Relaxed structures: LiCuGa2Se4

In LiCuGa2Se4, one Ga atom in 10 was replaced by Si or Zn. All runs used one cell of 40 atoms, in which the atoms and the lattice relaxed.

LiCuGa2Se4 (I-42m), relaxed in r2SCAN:
{"group": "I-42m", "cell": {"a": 5.541, "c": 11.619}, "sites": [["Cu", "2b", 0, 0, 0.5], ["Ga", "4d", 0, 0.5, 0.25], ["Li", "2a", 0, 0, 0], ["Se", "8i", 0.2448, 0.2448, 0.6255]]}

Si substituting for Ga in LiCuGa2Se4 (I-42m), 1 in 10, relaxed in r2SCAN:
{"group": "I-4", "cell": {"a": 12.467, "c": 11.536}, "sites": [["Cu", "2a", 0, 0, 0], ["Cu", "8g", 0.1008, 0.6973, 0.5006], ["Ga", "2c", 0, 0.5, 0.25], ["Ga", "8g", 0.0998, 0.2008, 0.2515], ["Ga", "8g", 0.1006, 0.1971, 0.7521], ["Li", "2b", 0, 0, 0.5], ["Li", "8g", 0.0992, 0.699, 0.9984], ["Se", "8g", 0.0438, 0.3534, 0.6306], ["Se", "8g", 0.0506, 0.8539, 0.8747], ["Se", "8g", 0.0508, 0.8453, 0.3771], ["Se", "8g", 0.052, 0.351, 0.1258], ["Se", "8g", 0.2475, 0.7492, 0.6238], ["Si", "2d", 0, 0.5, 0.75]]}

Si substituting for Ga in LiCuGa2Se4 (I-42m), 1 in 10, relaxed in PBEsol:
{"group": "I-4", "cell": {"a": 12.433, "c": 11.417}, "sites": [["Cu", "2a", 0, 0, 0], ["Cu", "8g", 0.101, 0.697, 0.5006], ["Ga", "2c", 0, 0.5, 0.25], ["Ga", "8g", 0.0995, 0.2006, 0.2516], ["Ga", "8g", 0.1008, 0.1973, 0.7522], ["Li", "2b", 0, 0, 0.5], ["Li", "8g", 0.0993, 0.6988, 0.9979], ["Se", "8g", 0.0432, 0.3533, 0.629], ["Se", "8g", 0.0504, 0.8543, 0.8764], ["Se", "8g", 0.0512, 0.8449, 0.3792], ["Se", "8g", 0.052, 0.3509, 0.1241], ["Se", "8g", 0.2471, 0.7494, 0.622], ["Si", "2d", 0, 0.5, 0.75]]}

Si substituting for Ga in LiCuGa2Se4 (I-42m), 1 in 10, relaxed in HSE06:
{"group": "I-4", "cell": {"a": 12.47, "c": 11.651}, "sites": [["Cu", "2a", 0, 0, 0], ["Cu", "8g", 0.1013, 0.6973, 0.5], ["Ga", "2c", 0, 0.5, 0.25], ["Ga", "8g", 0.0991, 0.2004, 0.2513], ["Ga", "8g", 0.1009, 0.198, 0.7529], ["Li", "2b", 0, 0, 0.5], ["Li", "8g", 0.0989, 0.6992, 0.9986], ["Se", "8g", 0.0444, 0.3552, 0.6323], ["Se", "8g", 0.0506, 0.8528, 0.8734], ["Se", "8g", 0.0509, 0.3504, 0.1271], ["Se", "8g", 0.0516, 0.8468, 0.3755], ["Se", "8g", 0.2481, 0.7503, 0.6249], ["Si", "2d", 0, 0.5, 0.75]]}

Zn substituting for Ga in LiCuGa2Se4 (I-42m), 1 in 10, relaxed in r2SCAN:
{"group": "I-4", "cell": {"a": 12.391, "c": 11.628}, "sites": [["Cu", "2a", 0, 0, 0], ["Cu", "8g", 0.0983, 0.7016, 0.501], ["Ga", "2c", 0, 0.5, 0.25], ["Ga", "8g", 0.0984, 0.2013, 0.7473], ["Ga", "8g", 0.1013, 0.2003, 0.2495], ["Li", "2b", 0, 0, 0.5], ["Li", "8g", 0.1014, 0.6987, 0.9997], ["Se", "8g", 0.0473, 0.3473, 0.6248], ["Se", "8g", 0.049, 0.853, 0.8748], ["Se", "8g", 0.0496, 0.8468, 0.3731], ["Se", "8g", 0.0542, 0.3516, 0.125], ["Se", "8g", 0.2469, 0.7475, 0.6265], ["Zn", "2d", 0, 0.5, 0.75]]}

Zn substituting for Ga in LiCuGa2Se4 (I-42m), 1 in 10, relaxed in PBEsol:
{"group": "I-4", "cell": {"a": 12.358, "c": 11.503}, "sites": [["Cu", "2a", 0, 0, 0], ["Cu", "8g", 0.0984, 0.7017, 0.5007], ["Ga", "2c", 0, 0.5, 0.25], ["Ga", "8g", 0.0984, 0.2016, 0.7475], ["Ga", "8g", 0.1012, 0.2002, 0.2494], ["Li", "2b", 0, 0, 0.5], ["Li", "8g", 0.1013, 0.6985, 0.9999], ["Se", "8g", 0.0467, 0.3481, 0.6235], ["Se", "8g", 0.0489, 0.8532, 0.8767], ["Se", "8g", 0.0501, 0.8466, 0.3747], ["Se", "8g", 0.0546, 0.3518, 0.1231], ["Se", "8g", 0.2463, 0.7475, 0.6246], ["Zn", "2d", 0, 0.5, 0.75]]}
